Relaxed structures: LaIrAl5

In LaIrAl5, every Ir atom was replaced by Cu, Rh or Au. Each began in the structure of LaIrAl5, and the atoms and the lattice relaxed within its symmetry.

LaIrAl5 (P4/mmm), relaxed in PBEsol (our DFT code):
{"group": "P4/mmm", "cell": {"a": 4.342, "c": 7.071}, "sites": [["Al", "1c", 0.5, 0.5, 0], ["Al", "4i", 0, 0.5, 0.3111], ["Ir", "1b", 0, 0, 0.5], ["La", "1a", 0, 0, 0]]}

LaIrAl5 (P4/mmm), relaxed in LDA (VASP):
{"group": "P4/mmm", "cell": {"a": 4.319, "c": 7.032}, "sites": [["Al", "1c", 0.5, 0.5, 0], ["Al", "4i", 0, 0.5, 0.3108], ["Ir", "1b", 0, 0, 0.5], ["La", "1a", 0, 0, 0]]}

LaIrAl5 (P4/mmm), relaxed in SCAN+rVV10 (VASP):
{"group": "P4/mmm", "cell": {"a": 4.336, "c": 7.083}, "sites": [["Al", "1c", 0.5, 0.5, 0], ["Al", "4i", 0, 0.5, 0.3129], ["Ir", "1b", 0, 0, 0.5], ["La", "1a", 0, 0, 0]]}

LaIrAl5 (P4/mmm), relaxed in r2SCAN+SOC (our DFT code):
{"group": "P4/mmm", "cell": {"a": 4.364, "c": 7.106}, "sites": [["Al", "1c", 0.5, 0.5, 0], ["Al", "4i", 0, 0.5, 0.3131], ["Ir", "1b", 0, 0, 0.5], ["La", "1a", 0, 0, 0]]}

LaIrAl5 (P4/mmm), relaxed in vdW-DF (SIESTA):
{"group": "P4/mmm", "cell": {"a": 4.443, "c": 7.237}, "sites": [["Al", "1c", 0.5, 0.5, 0], ["Al", "4i", 0, 0.5, 0.3132], ["Ir", "1b", 0, 0, 0.5], ["La", "1a", 0, 0, 0]]}

LaCuAl5 (P4/mmm), relaxed in PBEsol (our DFT code):
{"group": "P4/mmm", "cell": {"a": 4.342, "c": 6.991}, "sites": [["Al", "1c", 0.5, 0.5, 0], ["Al", "4i", 0, 0.5, 0.3077], ["Cu", "1b", 0, 0, 0.5], ["La", "1a", 0, 0, 0]]}

LaCuAl5 (P4/mmm), relaxed in LDA (VASP):
{"group": "P4/mmm", "cell": {"a": 4.314, "c": 6.941}, "sites": [["Al", "1c", 0.5, 0.5, 0], ["Al", "4i", 0, 0.5, 0.3079], ["Cu", "1b", 0, 0, 0.5], ["La", "1a", 0, 0, 0]]}

LaCuAl5 (P4/mmm), relaxed in SCAN+rVV10 (VASP):
{"group": "P4/mmm", "cell": {"a": 4.344, "c": 7.006}, "sites": [["Al", "1c", 0.5, 0.5, 0], ["Al", "4i", 0, 0.5, 0.3098], ["Cu", "1b", 0, 0, 0.5], ["La", "1a", 0, 0, 0]]}

LaCuAl5 (P4/mmm), relaxed in r2SCAN+SOC (our DFT code):
{"group": "P4/mmm", "cell": {"a": 4.369, "c": 7.019}, "sites": [["Al", "1c", 0.5, 0.5, 0], ["Al", "4i", 0, 0.5, 0.3086], ["Cu", "1b", 0, 0, 0.5], ["La", "1a", 0, 0, 0]]}

LaCuAl5 (P4/mmm), relaxed in vdW-DF (SIESTA):
{"group": "P4/mmm", "cell": {"a": 4.485, "c": 7.163}, "sites": [["Al", "1c", 0.5, 0.5, 0], ["Al", "4i", 0, 0.5, 0.3095], ["Cu", "1b", 0, 0, 0.5], ["La", "1a", 0, 0, 0]]}

LaRhAl5 (P4/mmm), relaxed in LDA (VASP):
{"group": "P4/mmm", "cell": {"a": 4.308, "c": 7.031}, "sites": [["Al", "1c", 0.5, 0.5, 0], ["Al", "4i", 0, 0.5, 0.3111], ["La", "1a", 0, 0, 0], ["Rh", "1b", 0, 0, 0.5]]}

LaRhAl5 (P4/mmm), relaxed in SCAN+rVV10 (VASP):
{"group": "P4/mmm", "cell": {"a": 4.33, "c": 7.092}, "sites": [["Al", "1c", 0.5, 0.5, 0], ["Al", "4i", 0, 0.5, 0.3128], ["La", "1a", 0, 0, 0], ["Rh", "1b", 0, 0, 0.5]]}

LaRhAl5 (P4/mmm), relaxed in vdW-DF (SIESTA):
{"group": "P4/mmm", "cell": {"a": 4.449, "c": 7.239}, "sites": [["Al", "1c", 0.5, 0.5, 0], ["Al", "4i", 0, 0.5, 0.3124], ["La", "1a", 0, 0, 0], ["Rh", "1b", 0, 0, 0.5]]}

LaAuAl5 (P4/mmm), relaxed in PBEsol (our DFT code):
{"group": "P4/mmm", "cell": {"a": 4.429, "c": 7.067}, "sites": [["Al", "1c", 0.5, 0.5, 0], ["Al", "4i", 0, 0.5, 0.2981], ["Au", "1b", 0, 0, 0.5], ["La", "1a", 0, 0, 0]]}

LaAuAl5 (P4/mmm), relaxed in LDA (VASP):
{"group": "P4/mmm", "cell": {"a": 4.402, "c": 7.022}, "sites": [["Al", "1c", 0.5, 0.5, 0], ["Al", "4i", 0, 0.5, 0.2981], ["Au", "1b", 0, 0, 0.5], ["La", "1a", 0, 0, 0]]}

LaAuAl5 (P4/mmm), relaxed in SCAN+rVV10 (VASP):
{"group": "P4/mmm", "cell": {"a": 4.417, "c": 7.072}, "sites": [["Al", "1c", 0.5, 0.5, 0], ["Al", "4i", 0, 0.5, 0.3005], ["Au", "1b", 0, 0, 0.5], ["La", "1a", 0, 0, 0]]}

LaAuAl5 (P4/mmm), relaxed in r2SCAN+SOC (our DFT code):
{"group": "P4/mmm", "cell": {"a": 4.443, "c": 7.1}, "sites": [["Al", "1c", 0.5, 0.5, 0], ["Al", "4i", 0, 0.5, 0.2995], ["Au", "1b", 0, 0, 0.5], ["La", "1a", 0, 0, 0]]}

LaAuAl5 (P4/mmm), relaxed in vdW-DF (SIESTA):
{"group": "P4/mmm", "cell": {"a": 4.56, "c": 7.266}, "sites": [["Al", "1c", 0.5, 0.5, 0], ["Al", "4i", 0, 0.5, 0.3001], ["Au", "1b", 0, 0, 0.5], ["La", "1a", 0, 0, 0]]}
